Relaxed structures: InAl5P2As4

In InAl5P2As4, one P atom in 4 (next to 4 Al) was replaced by O or Si. All runs used one cell of 24 atoms, in which the atoms and the lattice relaxed.

O substituting for P (next to 4 Al) in InAl5P2As4 (Pmm2), 1 in 4, relaxed in PBEsol (Quantum ESPRESSO):
24
Lattice="-3.9789 3.9896 0 -3.9789 -3.9896 0 3.9789 0 16.4651" pbc="T T T"
As -3.979 -1.995 1.405
As -3.979 1.995 1.405
Al -1.989 -2.036 2.836
Al -1.989 2.036 2.836
As -1.989 0 4.201
As -5.968 0 4.334
Al -3.907 0 5.7
Al -0.072 0 5.7
As -3.979 -1.995 7.129
As -3.979 1.995 7.129
Al -1.989 -2.185 8.549
Al -1.989 2.185 8.549
P -1.989 0 9.536
O 1.989 0 9.527
Al -4.169 0 10.525
Al 0.19 0 10.525
As 0 -1.995 11.919
As 0 1.995 11.919
In -1.989 -1.924 13.583
In -1.989 1.924 13.583
P 1.989 0 15.076
P -1.989 0 15.196
Al 0.039 0 16.442
Al 3.94 0 16.442

Si substituting for P (next to 4 Al) in InAl5P2As4 (Pmm2), 1 in 4, relaxed in PBEsol (Quantum ESPRESSO):
24
Lattice="-4.002 4.0419 0 -4.002 -4.0419 0 4.002 0 17.1168" pbc="T T T"
Al -4.012 0 0.052
Al 0.01 0 0.052
As -4.002 -2.021 1.459
As -4.002 2.021 1.459
Al -2.001 -2.01 2.887
Al -2.001 2.01 2.887
As -6.003 0 4.278
As -2.001 0 4.313
Al -4.02 0 5.73
Al 0.018 0 5.73
As -4.002 -2.021 7.128
As -4.002 2.021 7.128
Al -2.001 -1.997 8.583
Al -2.001 1.997 8.583
P -2.001 0 9.896
Si 2.001 0 9.897
Al -3.971 0 11.25
Al -0.031 0 11.25
As 0 -2.021 12.661
As 0 2.021 12.661
In -2.001 -2.04 14.336
In -2.001 2.04 14.336
P -2.001 0 15.846
P 2.001 0 15.885
